Crystal record: Mg2AsP7 (P1)

This crystal was derived from MgP4 (P21/c) by replacing 12.5% of the P by As in an ordered pattern.

How was it computed?
HSE06: hybrid DFT (VASP), gave the structure
G0W0@r2SCAN: many-body GW (VASP), at the HSE06 geometry

Computing times, on virtual CPUs of a shared Intel Xeon server
Method | k-points | One run
HSE06 (VASP) | 3×3×2 | 5 min on 1 CPU
r2SCAN (VASP) | 5×5×4 | 4.2 min on 1 CPU
SCAN+rVV10 (VASP) | 5×5×4 | 4.6 min on 1 CPU
r2SCAN+rVV10 (VASP) | 5×5×4 | 3 min on 1 CPU
r2SCANh (VASP) | 3×3×2 | 1.8 min on 2 CPUs
G0W0@r2SCAN (VASP) | 4×4×2 | 57 min on 16 CPUs
evGW0@r2SCAN (VASP) | 3×3×2 | 16 min on 16 CPUs
One run is the wall time to compute the 10-atom cell from scratch, at fixed geometry with those k-points, plus any analysis of its bands, orbitals and charges, which differs between methods. Semilocal runs correct the energies, forces and stresses of HSE06 (VASP) for a coarse k-mesh, and a single run's time leaves them out.

The G0W0@r2SCAN k-mesh misses a band edge, which was reached by a step of 0.16 eV along the r2SCAN bands. The formation energy's elemental references include orthorhombic P. Optical values are for the mean permittivity over polarisations, from direct transitions, broadened by 0.1 eV or more, and lack excitons, local fields and phonons. They have a k-mesh of their own, which can leave them a few per cent off. For G0W0@r2SCAN they come from the transitions of r2SCAN, all moved by the difference between the direct gaps, which can jump by a few tenths of an eV where that gap changes its k-point or its bands. For HSE06 they come from its own bands, often on a coarser mesh. The onset of absorption is not the band gap. In tests on known crystals, it was typically 23% too low in PBEsol and 8% too low in r2SCAN, but 9% too high with the hybrid HSE06. The HSE06 k-mesh is coarse, which can put its gap about 0.05 eV off.

Where are the atoms?
The crystal is triclinic (P1). Its primitive cell in JSON:
{"lattice_angstrom": [[5.1933, -0.0038, 0.0101], [-0.0037, 5.1276, 0.0127], [-1.1295, 0.0196, 7.5033]], "species": ["Mg", "Mg", "As", "P", "P", "P", "P", "P", "P", "P"], "fractional": [[0.9963, 0.4959, 0.506], [0.0002, 0.0067, 0.9942], [0.2426, 0.7085, 0.2537], [0.7417, 0.2936, 0.7467], [0.7493, 0.2096, 0.2464], [0.2565, 0.7909, 0.7532], [0.3995, 0.1066, 0.6003], [0.6101, 0.8987, 0.4043], [0.6014, 0.6067, 0.9002], [0.4024, 0.3829, 0.0951]]}

What is known of its stability?
At 0 K, PBEsol in the program VASP finds no imaginary vibration at the zone centre. Its HSE06 energy of mixing from MgP4 and MgAs4 in the P21/c structure is +11 meV/atom.

What does the calculation predict?
Property | HSE06 | G0W0@r2SCAN
Band gap (eV) | 1.09 | 1.19
Formation energy (eV/atom) | −0.360 | n/a
Volume per atom (Å³) | 19.99 | n/a
Onset of strong absorption (10 per μm), in eV | 2.86 | 2.78

In HSE06 the gap is indirect; the valence edge is mainly P p and As p. The self-consistent evGW0@r2SCAN in the program VASP gives a band gap of 1.22 eV. PBEsol in the program VASP disagrees on the band gap, giving 0.25 eV. Local-orbital PBEsol in the program SIESTA disagrees on the band gap, giving 0.36 eV.